Crystal record: HfZrMoN3 (P-6m2)

The starting structure is that of HfN (P6_3/mmc), with 1/3 of the Hf replaced by Mo and 1/3 of the Hf replaced by Zr in one ordered arrangement.

The DFT code relaxed the cell in r2SCAN, with the DFT code's soft PAW datasets, plane waves to 500 eV, Gaussian smearing of 0.1 eV. That geometry also served for the hybrid HSE06. A copy was also relaxed with PBEsol and the machine-learned potential PET-MAD-S 1.6.

Computing times, on virtual CPUs of a shared Intel Xeon server
Method | k-points | One run
r2SCAN | 11×11×2 | 2.1 min on 1 CPU
PBEsol | 11×11×2 | 91 s on 1 CPU
r2SCAN+SOC | 11×11×2 | 2.4 min on 2 CPUs
HSE06 | 10×10×2 | 85 s on 4 CPUs
HISS | 10×10×2 | 1.7 min on 4 CPUs
PET-MAD-S 1.6 | n/a | under 1 s on 1 CPU
PBEsol+DMFT (w2dynamics) | 14×14×2 | not given
One run is the wall time to compute the 12-atom cell from scratch, at fixed geometry with those k-points, plus any analysis of its bands, orbitals and charges, which differs between methods. DMFT's k-points and times are for primitive cells, which can have fewer atoms, and one run covers its bands and all the iterations of its loop.

HSE06 tends to make a metal's bands too wide and its moments too large, so a GGA is often nearer to measurement. The density of states is a broadened average over interpolated bands, and can be 20% or more from the value at the Fermi level itself.

The crystal is hexagonal (P-6m2). Its primitive cell in extended XYZ format, in Å:
12
Lattice="3.0509 0 0 -1.5254 2.6421 0 0 0 16.6452" pbc="T T T"
N 0 0 12.417
N 0 0 15.231
N 0 0 1.414
N 0 0 4.228
N 0 0 6.816
N 0 0 9.829
Zr 1.525 0.881 0
Zr 0 1.761 8.323
Mo 1.525 0.881 5.559
Mo 1.525 0.881 11.087
Hf 0 1.761 13.88
Hf 0 1.761 2.765

Property | r2SCAN | HSE06 | PBEsol | PET-MAD-S 1.6
Formation energy (eV/atom) | −1.243 | n/a | −1.273 | −1.353
Volume per atom (Å³) | 11.18 | n/a | 10.95 | 11.07
Bulk modulus (GPa) | n/a | n/a | 292 | 245
Density of states within 0.4 eV of E_F (states/eV per atom) | 0.53 | 0.43 | 0.54 | n/a
Shear modulus (GPa) | n/a | n/a | 111 | 152
Debye temperature from elasticity (K) | n/a | n/a | 493 | 572
Highest phonon at Γ (cm⁻¹) | n/a | n/a | 604 | 651

It has no band gap in r2SCAN. It has none in HSE06 or HISS either. Dynamical mean-field theory (PBEsol+DMFT in w2dynamics; U = 3.7 eV and J = 0.53 eV on Mo d; a static U of 6 eV on N p) describes the paramagnet at 600 K. Such results depend on U and J, and some true Mott insulators stay metals. The paramagnet is a Fermi liquid. It has a mass enhancement of 1.1 and no large unscreened d moment.

At 0 K, r2SCAN finds no imaginary vibration in a supercell of 600 atoms, though PET-MAD-S 1.6 finds it unstable, with imaginary vibration in a supercell of 48 atoms (down to 30i cm⁻¹).